Relaxed structures: PtNiSi2

Films of PtNiSi2 with (100) faces were cut to different thicknesses. Each has the bulk's composition, and bare surfaces. Indices refer to the conventional cell of the ordered crystal (Pmn21). The in-plane lattice was held at the bulk's, and all atoms relaxed.

The (100) surface of PtNiSi2 (Pmn21), 3.5 Å film, relaxed in r2SCAN (VASP):
8
Lattice="5.3633 0 0 0 5.8018 0 0 0 14.7492" pbc="T T F"
Si 2.255 2.614 6.526
Si 5.031 0.316 6.576
Pt 4.069 4.029 6.71
Ni 1.408 4.644 6.93
Ni 3.955 1.743 7.819
Pt 1.294 1.128 8.04
Si 0.332 3.217 8.173
Si 3.108 5.515 8.223

The (100) surface of PtNiSi2 (Pmn21), 3.5 Å film, relaxed in LDA (SIESTA):
8
Lattice="5.3212 0 0 0 5.7284 0 0 0 14.7492" pbc="T T F"
Si 5.031 0.378 6.434
Si 2.221 2.532 6.449
Pt 4.068 3.989 6.697
Ni 1.416 4.558 6.945
Ni 3.905 1.694 7.805
Pt 1.253 1.125 8.052
Si 0.29 3.242 8.315
Si 3.1 5.396 8.3

The (100) surface of PtNiSi2 (Pmn21), 5.2 Å film, relaxed in r2SCAN (VASP):
12
Lattice="5.3633 0 0 0 5.8018 0 0 0 16.4984" pbc="T T F"
Si 4.979 0.397 6.647
Si 2.223 2.61 6.565
Pt 4.105 3.989 6.584
Ni 1.37 4.668 6.827
Pt 1.354 1.113 8.249
Ni 3.999 1.733 8.249
Si 0.318 3.318 8.249
Si 3.086 5.321 8.249
Ni 1.37 4.668 9.671
Si 4.979 0.397 9.851
Si 2.223 2.61 9.933
Pt 4.105 3.989 9.914

The (100) surface of PtNiSi2 (Pmn21), 5.2 Å film, relaxed in LDA (SIESTA):
12
Lattice="5.3212 0 0 0 5.7284 0 0 0 16.4984" pbc="T T F"
Si 2.194 2.549 6.532
Si 4.93 0.435 6.605
Pt 4.087 3.924 6.58
Ni 1.368 4.616 6.826
Pt 1.339 1.092 8.249
Ni 3.953 1.708 8.249
Si 0.319 3.291 8.249
Si 3.074 5.231 8.249
Ni 1.368 4.616 9.672
Si 4.93 0.435 9.893
Pt 4.087 3.924 9.918
Si 2.194 2.549 9.966

The (100) surface of PtNiSi2 (Pmn21), 7.0 Å film, relaxed in r2SCAN (VASP):
16
Lattice="5.3633 0 0 0 5.8018 0 0 0 18.2477" pbc="T T F"
Si 2.21 2.601 6.504
Si 4.924 0.415 6.591
Pt 4.093 3.986 6.609
Ni 1.354 4.662 6.79
Pt 1.332 1.117 8.176
Si 3.066 5.322 8.239
Ni 4.011 1.739 8.285
Si 0.34 3.366 8.287
Si 5.023 0.465 9.961
Si 2.297 2.422 10.008
Ni 1.353 4.64 9.963
Pt 4.031 4.018 10.071
Ni 4.01 1.761 11.458
Pt 1.271 1.085 11.639
Si 0.439 3.316 11.656
Si 3.153 5.502 11.744

The (100) surface of PtNiSi2 (Pmn21), 7.0 Å film, relaxed in LDA (SIESTA):
16
Lattice="5.3212 0 0 0 5.7284 0 0 0 18.2477" pbc="T T F"
Si 2.172 2.547 6.482
Si 4.861 0.453 6.562
Pt 4.078 3.916 6.617
Ni 1.347 4.608 6.801
Pt 1.308 1.088 8.186
Si 3.045 5.237 8.248
Ni 3.958 1.727 8.292
Si 0.348 3.338 8.309
Si 4.973 0.474 9.938
Si 2.276 2.372 10
Ni 1.363 4.591 9.956
Pt 4.014 3.952 10.062
Ni 3.974 1.744 11.447
Pt 1.243 1.052 11.631
Si 0.46 3.317 11.686
Si 3.149 5.411 11.766
